Crystal record: ScAlAs2 (P4/mmm)

ScAlAs2 was modelled from ScAlN2 (P4/mmm; itself made from ScN by substitution) by replacing N by As.

Method
VASP relaxed the cell in PBEsol, with PBE PAW potentials (Al, Sc_sv, As), a 520 eV cutoff, Gaussian smearing of 0.1 eV. A copy was also relaxed with the machine-learned potential SevenNet-l3i5 and r2SCAN (VASP).

Computing times, on virtual CPUs of a shared server
Method | k-points | One run
PBEsol (VASP) | 10×10×7 | 45 s on 1 CPU
r2SCAN (VASP) | 10×10×7 | 3.1 min on 1 CPU
HSE06 (VASP) | 6×6×4 | 7.8 min on 6 CPUs
SevenNet-l3i5 | n/a | under 1 s on 1 CPU
One run is the wall time to compute the 4-atom cell from scratch, at fixed geometry with those k-points, plus any analysis of its bands, orbitals and charges, which differs between methods.

The density of states is a broadened average over interpolated bands, and can be 20% or more from the value at the Fermi level itself. The orbitals' densities at the program's own Fermi level add up to more than the PBEsol density of states. Two such values in three are over 10% too low, and some by half. The Fermi velocity is from interpolated bands, which at times puts it 10 to 20% too low.

Structure
{"space_group": "P4/mmm (No. 123)", "abc_angstrom": [3.764, 3.764, 5.452], "angles": [90, 90, 90], "sites": [["As", "1b", 0, 0, 0.5], ["As", "1c", 0.5, 0.5, 0], ["Al", "1a", 0, 0, 0], ["Sc", "1d", 0.5, 0.5, 0.5]]}

Properties
Formation energy (eV/atom): PBEsol gives −0.739, SevenNet-l3i5 gives −0.720, r2SCAN gives −0.859
Volume per atom (Å³): PBEsol gives 19.31, SevenNet-l3i5 gives 19.94, r2SCAN gives 19.71
Bulk modulus (GPa): PBEsol gives 87, SevenNet-l3i5 gives 82
Density of states at E_F (states/eV per atom): PBEsol gives 0.23, r2SCAN gives 0.17
Shear modulus (GPa): PBEsol gives 44, SevenNet-l3i5 gives 30
Debye temperature from elasticity (K): PBEsol gives 377, SevenNet-l3i5 gives 312
Highest phonon at Γ (cm⁻¹): PBEsol gives 268, SevenNet-l3i5 gives 241
Mean Fermi velocity (10⁵ m/s): PBEsol gives 5.9, r2SCAN gives 6.4

It has no band gap in PBEsol, and the states at the Fermi level are mainly As p and Sc d.

Stability
At 0 K, PBEsol finds it unstable, with imaginary vibration at the zone centre (down to 39i cm⁻¹).